Tetragonal YSc8 from first principles

The starting structure is a calculated one from the Alexandria database (agm003300051).

Our DFT code relaxed the cell in r2SCAN, with our DFT code's soft PAW datasets, plane waves to 500 eV, Gaussian smearing of 0.1 eV. That geometry also served for the hybrid HSE06 (our DFT code). A copy was also relaxed with PBEsol (our DFT code) and the machine-learned potential PET-OMat-S.

Computing times, on virtual CPUs of a shared AMD EPYC server
Method | k-points | One run
r2SCAN (our DFT code) | 7×7×7 | 63 s on 1 CPU
r2SCAN (VASP) | 7×7×7 | not given
PBEsol (our DFT code) | 7×7×7 | 40 s on 1 CPU
r2SCAN (our DFT code, second run) | 7×7×7 | 55 s on 1 CPU
MS1 (VASP) | 7×7×7 | not given
HSE06 (our DFT code) | 7×7×7 | 51 s on 12 CPUs
PET-OMat-S | n/a | under 1 s on 1 CPU
One run is the wall time to compute the 9-atom cell from scratch, at fixed geometry with those k-points, plus any analysis of its bands, orbitals and charges, which differs between methods.

HSE06 tends to make a metal's bands too wide and its moments too large, so a GGA is often nearer to measurement. The density of states is a broadened average over interpolated bands, and can be 20% or more from the value at the Fermi level itself.

The crystal is tetragonal (I4/mmm). Its primitive cell in extended XYZ format, in Å:
9
Lattice="-4.9879 4.9879 2.3442 4.9879 -4.9879 2.3442 4.9879 4.9879 -2.3442" pbc="T T T"
Sc 3.287 3.287 0
Sc 1.701 1.701 2.344
Sc 1.701 -1.701 2.344
Sc -1.701 1.701 2.344
Sc 3.358 0 0
Sc 6.617 0 0
Sc 0 3.358 0
Sc 0 6.617 0
Y 0 0 0

At 0 K, PBEsol finds no imaginary vibration at the zone centre. In r2SCAN it is unstable against its elements.

Formation energy (eV/atom): r2SCAN gives 0.070, PBEsol gives 0.054, PET-OMat-S gives 0.061
Volume per atom (Å³): r2SCAN gives 25.92, PBEsol gives 24.34, PET-OMat-S gives 25.47
Bulk modulus (GPa): PBEsol gives 52, PET-OMat-S gives 47
Density of states at E_F (states/eV per atom): r2SCAN gives 1.91, HSE06 gives 1.44, PBEsol gives 1.83
Shear modulus (GPa): PBEsol gives 25, PET-OMat-S gives 20
Debye temperature from elasticity (K): PBEsol gives 310, PET-OMat-S gives 283
Highest phonon at Γ (cm⁻¹): PBEsol gives 191, PET-OMat-S gives 181

It has no band gap in r2SCAN, and the states at the Fermi level are mainly Sc d. It has none in HSE06 either.